Relaxed structures: NbCoAl5

In NbCoAl5, a fraction x of the Nb atoms was replaced by Ti. Every composition used one cell of 14 atoms with 2 of these sites, and the atoms and the lattice relaxed.

TiNbCo2Al10 (I4/mmm), relaxed in PBEsol (VASP):
{"group": "I4/mmm", "cell": {"a": 5.695, "c": 12.989}, "sites": [["Al", "4c", 0, 0.5, 0], ["Al", "16m", 0.249, 0.249, 0.1499], ["Co", "4e", 0, 0, 0.2511], ["Nb", "2b", 0, 0, 0.5], ["Ti", "2a", 0, 0, 0]]}

TiCoAl5 (P4/mmm), relaxed in PBEsol (VASP):
{"group": "P4/mmm", "cell": {"a": 4.019, "c": 6.496}, "sites": [["Al", "1c", 0.5, 0.5, 0], ["Al", "4i", 0, 0.5, 0.2991], ["Co", "1b", 0, 0, 0.5], ["Ti", "1a", 0, 0, 0]]}
